Trigonal Ti2Si3C5 from first principles

The starting structure is that of SiC (P3m1), with 2/5 of the Si replaced by Ti in one ordered arrangement.

Structure relaxed by PBEsol in our DFT code. Also run on that structure: the hybrid HSE06 (VASP). Relaxed separately: the machine-learned potential SevenNet-0.

Computing times, on virtual CPUs of a shared Intel Xeon (Granite Rapids) server
Method | k-points | One run
PBEsol (our DFT code) | 10×10×2 | 33 s on 1 CPU
r2SCAN (our DFT code) | 10×10×2 | 35 s on 1 CPU
HSE06 (VASP) | 5×5×1 | not given
SevenNet-0 | n/a | under 1 s on 1 CPU
One run is the wall time to compute the 10-atom cell from scratch, at fixed geometry with those k-points, plus any analysis of its bands, orbitals and charges, which differs between methods.

The HSE06 k-mesh misses a band edge, which was reached by a step of 0.09 eV along the PBEsol bands. The formation energy's elemental references include diamond-cubic C.

Property | PBEsol | HSE06 | SevenNet-0
Band gap (eV) | 1.16 | 1.99 | n/a
Formation energy (eV/atom) | −0.164 | n/a | −0.262
Volume per atom (Å³) | 11.31 | n/a | 11.44
Bulk modulus (GPa) | 197 | n/a | 211

In PBEsol the gap is nearly direct; the valence edge is mainly C p; the conduction edge is mainly Ti d.

At 0 K, PBEsol finds no imaginary vibration at the zone centre.

The crystal is trigonal (P3m1). Its primitive cell in JSON:
{"lattice_angstrom": [[3.1681, 0.0, 0.0], [-1.584, 2.7436, 0.0], [0.0, 0.0, 13.0165]], "species": ["C", "C", "C", "C", "C", "Si", "Si", "Si", "Ti", "Ti"], "fractional": [[0.0, 0.0, 0.9489], [0.6667, 0.3333, 0.3548], [0.3333, 0.6667, 0.1641], [0.0, 0.0, 0.5467], [0.3333, 0.6667, 0.7364], [0.0, 0.0, 0.4003], [0.6667, 0.3333, 0.2075], [0.3333, 0.6667, 0.5933], [0.0, 0.0, 0.7933], [0.3333, 0.6667, 0.0047]]}